Relaxed structures: Ga8Se5S3

Hydrostatic pressure was applied to Ga8Se5S3. The atoms and the lattice relaxed at each pressure.

Ga8Se5S3 (P3m1), relaxed in HSE06+D3 (VASP):
{"group": "P3m1", "cell": {"a": 3.696, "c": 32.42}, "sites": [["Ga", "1a", 0, 0, 0.2101], ["Ga", "1a", 0, 0, 0.2856], ["Ga", "1b", "1/3", "2/3", 0.7138], ["Ga", "1b", "1/3", "2/3", 0.7893], ["Ga", "1c", "2/3", "1/3", 0.0374], ["Ga", "1c", "2/3", "1/3", 0.4582], ["Ga", "1c", "2/3", "1/3", 0.5339], ["Ga", "1c", "2/3", "1/3", 0.9616], ["S", "1a", 0, 0, 0.0686], ["S", "1a", 0, 0, 0.9304], ["S", "1b", "1/3", "2/3", 0.427], ["Se", "1b", "1/3", "2/3", 0.5704], ["Se", "1c", "2/3", "1/3", 0.1736], ["Se", "1c", "2/3", "1/3", 0.322], ["Se", "1c", "2/3", "1/3", 0.6773], ["Se", "1c", "2/3", "1/3", 0.8257]]}

Ga8Se5S3 (P3m1), at 0.5 GPa, relaxed in HSE06+D3 (VASP):
{"group": "P3m1", "cell": {"a": 3.685, "c": 31.856}, "sites": [["Ga", "1a", 0, 0, 0.2098], ["Ga", "1a", 0, 0, 0.2865], ["Ga", "1b", "1/3", "2/3", 0.7132], ["Ga", "1b", "1/3", "2/3", 0.7899], ["Ga", "1c", "2/3", "1/3", 0.0379], ["Ga", "1c", "2/3", "1/3", 0.4575], ["Ga", "1c", "2/3", "1/3", 0.5343], ["Ga", "1c", "2/3", "1/3", 0.9609], ["S", "1a", 0, 0, 0.0696], ["S", "1a", 0, 0, 0.929], ["S", "1b", "1/3", "2/3", 0.4256], ["Se", "1b", "1/3", "2/3", 0.5714], ["Se", "1c", "2/3", "1/3", 0.1727], ["Se", "1c", "2/3", "1/3", 0.3236], ["Se", "1c", "2/3", "1/3", 0.676], ["Se", "1c", "2/3", "1/3", 0.827]]}

Ga8Se5S3 (P3m1), at 0.5 GPa, relaxed in rVV10 (our DFT code):
{"group": "P3m1", "cell": {"a": 3.762, "c": 31.404}, "sites": [["Ga", "1a", 0, 0, 0.2087], ["Ga", "1a", 0, 0, 0.2873], ["Ga", "1b", "1/3", "2/3", 0.7127], ["Ga", "1b", "1/3", "2/3", 0.7912], ["Ga", "1c", "2/3", "1/3", 0.0389], ["Ga", "1c", "2/3", "1/3", 0.4562], ["Ga", "1c", "2/3", "1/3", 0.5349], ["Ga", "1c", "2/3", "1/3", 0.96], ["S", "1a", 0, 0, 0.0717], ["S", "1a", 0, 0, 0.9271], ["S", "1b", "1/3", "2/3", 0.4232], ["Se", "1b", "1/3", "2/3", 0.5735], ["Se", "1c", "2/3", "1/3", 0.1702], ["Se", "1c", "2/3", "1/3", 0.3258], ["Se", "1c", "2/3", "1/3", 0.674], ["Se", "1c", "2/3", "1/3", 0.8297]]}

Ga8Se5S3 (P3m1), at 0.5 GPa, relaxed in r2SCAN+D3(BJ) (our DFT code):
{"group": "P3m1", "cell": {"a": 3.68, "c": 31.41}, "sites": [["Ga", "1a", 0, 0, 0.2094], ["Ga", "1a", 0, 0, 0.2865], ["Ga", "1b", "1/3", "2/3", 0.7132], ["Ga", "1b", "1/3", "2/3", 0.7903], ["Ga", "1c", "2/3", "1/3", 0.0383], ["Ga", "1c", "2/3", "1/3", 0.4571], ["Ga", "1c", "2/3", "1/3", 0.5344], ["Ga", "1c", "2/3", "1/3", 0.9608], ["S", "1a", 0, 0, 0.0706], ["S", "1a", 0, 0, 0.9284], ["S", "1b", "1/3", "2/3", 0.4247], ["Se", "1b", "1/3", "2/3", 0.5721], ["Se", "1c", "2/3", "1/3", 0.1717], ["Se", "1c", "2/3", "1/3", 0.3242], ["Se", "1c", "2/3", "1/3", 0.6754], ["Se", "1c", "2/3", "1/3", 0.8279]]}

Ga8Se5S3 (P3m1), at 1 GPa, relaxed in HSE06+D3 (VASP):
{"group": "P3m1", "cell": {"a": 3.672, "c": 31.413}, "sites": [["Ga", "1a", 0, 0, 0.2092], ["Ga", "1a", 0, 0, 0.2867], ["Ga", "1b", "1/3", "2/3", 0.713], ["Ga", "1b", "1/3", "2/3", 0.7905], ["Ga", "1c", "2/3", "1/3", 0.0384], ["Ga", "1c", "2/3", "1/3", 0.457], ["Ga", "1c", "2/3", "1/3", 0.5347], ["Ga", "1c", "2/3", "1/3", 0.9605], ["S", "1a", 0, 0, 0.0707], ["S", "1a", 0, 0, 0.9282], ["S", "1b", "1/3", "2/3", 0.4246], ["Se", "1b", "1/3", "2/3", 0.5724], ["Se", "1c", "2/3", "1/3", 0.1714], ["Se", "1c", "2/3", "1/3", 0.3244], ["Se", "1c", "2/3", "1/3", 0.6752], ["Se", "1c", "2/3", "1/3", 0.8282]]}

Ga8Se5S3 (P3m1), at 1 GPa, relaxed in rVV10 (our DFT code):
{"group": "P3m1", "cell": {"a": 3.751, "c": 31.158}, "sites": [["Ga", "1a", 0, 0, 0.2085], ["Ga", "1a", 0, 0, 0.2875], ["Ga", "1b", "1/3", "2/3", 0.7125], ["Ga", "1b", "1/3", "2/3", 0.7915], ["Ga", "1c", "2/3", "1/3", 0.0391], ["Ga", "1c", "2/3", "1/3", 0.4559], ["Ga", "1c", "2/3", "1/3", 0.5351], ["Ga", "1c", "2/3", "1/3", 0.9598], ["S", "1a", 0, 0, 0.0722], ["S", "1a", 0, 0, 0.9265], ["S", "1b", "1/3", "2/3", 0.4227], ["Se", "1b", "1/3", "2/3", 0.574], ["Se", "1c", "2/3", "1/3", 0.1696], ["Se", "1c", "2/3", "1/3", 0.3263], ["Se", "1c", "2/3", "1/3", 0.6735], ["Se", "1c", "2/3", "1/3", 0.8303]]}

Ga8Se5S3 (P3m1), at 1 GPa, relaxed in r2SCAN+D3(BJ) (our DFT code):
{"group": "P3m1", "cell": {"a": 3.671, "c": 31.124}, "sites": [["Ga", "1a", 0, 0, 0.2092], ["Ga", "1a", 0, 0, 0.2868], ["Ga", "1b", "1/3", "2/3", 0.7129], ["Ga", "1b", "1/3", "2/3", 0.7906], ["Ga", "1c", "2/3", "1/3", 0.0385], ["Ga", "1c", "2/3", "1/3", 0.4568], ["Ga", "1c", "2/3", "1/3", 0.5347], ["Ga", "1c", "2/3", "1/3", 0.9605], ["S", "1a", 0, 0, 0.0712], ["S", "1a", 0, 0, 0.9278], ["S", "1b", "1/3", "2/3", 0.4241], ["Se", "1b", "1/3", "2/3", 0.5727], ["Se", "1c", "2/3", "1/3", 0.171], ["Se", "1c", "2/3", "1/3", 0.3248], ["Se", "1c", "2/3", "1/3", 0.6748], ["Se", "1c", "2/3", "1/3", 0.8286]]}

Ga8Se5S3 (P3m1), at 2 GPa, relaxed in HSE06+D3 (VASP):
{"group": "P3m1", "cell": {"a": 3.655, "c": 30.871}, "sites": [["Ga", "1a", 0, 0, 0.2086], ["Ga", "1a", 0, 0, 0.2872], ["Ga", "1b", "1/3", "2/3", 0.7126], ["Ga", "1b", "1/3", "2/3", 0.7912], ["Ga", "1c", "2/3", "1/3", 0.0389], ["Ga", "1c", "2/3", "1/3", 0.4564], ["Ga", "1c", "2/3", "1/3", 0.5352], ["Ga", "1c", "2/3", "1/3", 0.96], ["S", "1a", 0, 0, 0.0718], ["S", "1a", 0, 0, 0.927], ["S", "1b", "1/3", "2/3", 0.4234], ["Se", "1b", "1/3", "2/3", 0.5737], ["Se", "1c", "2/3", "1/3", 0.1701], ["Se", "1c", "2/3", "1/3", 0.3256], ["Se", "1c", "2/3", "1/3", 0.674], ["Se", "1c", "2/3", "1/3", 0.8296]]}

Ga8Se5S3 (P3m1), at 2 GPa, relaxed in rVV10 (our DFT code):
{"group": "P3m1", "cell": {"a": 3.73, "c": 30.77}, "sites": [["Ga", "1a", 0, 0, 0.2083], ["Ga", "1a", 0, 0, 0.2879], ["Ga", "1b", "1/3", "2/3", 0.7122], ["Ga", "1b", "1/3", "2/3", 0.7918], ["Ga", "1c", "2/3", "1/3", 0.0394], ["Ga", "1c", "2/3", "1/3", 0.4556], ["Ga", "1c", "2/3", "1/3", 0.5353], ["Ga", "1c", "2/3", "1/3", 0.9594], ["S", "1a", 0, 0, 0.073], ["S", "1a", 0, 0, 0.9257], ["S", "1b", "1/3", "2/3", 0.4218], ["Se", "1b", "1/3", "2/3", 0.5748], ["Se", "1c", "2/3", "1/3", 0.1688], ["Se", "1c", "2/3", "1/3", 0.3272], ["Se", "1c", "2/3", "1/3", 0.6727], ["Se", "1c", "2/3", "1/3", 0.8312]]}

Ga8Se5S3 (P3m1), at 2 GPa, relaxed in r2SCAN+D3(BJ) (our DFT code):
{"group": "P3m1", "cell": {"a": 3.653, "c": 30.685}, "sites": [["Ga", "1a", 0, 0, 0.2088], ["Ga", "1a", 0, 0, 0.2873], ["Ga", "1b", "1/3", "2/3", 0.7126], ["Ga", "1b", "1/3", "2/3", 0.791], ["Ga", "1c", "2/3", "1/3", 0.0389], ["Ga", "1c", "2/3", "1/3", 0.4563], ["Ga", "1c", "2/3", "1/3", 0.535], ["Ga", "1c", "2/3", "1/3", 0.9601], ["S", "1a", 0, 0, 0.0721], ["S", "1a", 0, 0, 0.9268], ["S", "1b", "1/3", "2/3", 0.4231], ["Se", "1b", "1/3", "2/3", 0.5737], ["Se", "1c", "2/3", "1/3", 0.1701], ["Se", "1c", "2/3", "1/3", 0.3259], ["Se", "1c", "2/3", "1/3", 0.6738], ["Se", "1c", "2/3", "1/3", 0.8296]]}

Ga8Se5S3 (P3m1), at 2 GPa, relaxed in r2SCAN+D4 (our DFT code):
{"group": "P3m1", "cell": {"a": 3.655, "c": 30.734}, "sites": [["Ga", "1a", 0, 0, 0.2088], ["Ga", "1a", 0, 0, 0.2872], ["Ga", "1b", "1/3", "2/3", 0.7126], ["Ga", "1b", "1/3", "2/3", 0.791], ["Ga", "1c", "2/3", "1/3", 0.0389], ["Ga", "1c", "2/3", "1/3", 0.4564], ["Ga", "1c", "2/3", "1/3", 0.5349], ["Ga", "1c", "2/3", "1/3", 0.9601], ["S", "1a", 0, 0, 0.072], ["S", "1a", 0, 0, 0.9269], ["S", "1b", "1/3", "2/3", 0.4232], ["Se", "1b", "1/3", "2/3", 0.5736], ["Se", "1c", "2/3", "1/3", 0.1702], ["Se", "1c", "2/3", "1/3", 0.3257], ["Se", "1c", "2/3", "1/3", 0.6739], ["Se", "1c", "2/3", "1/3", 0.8296]]}
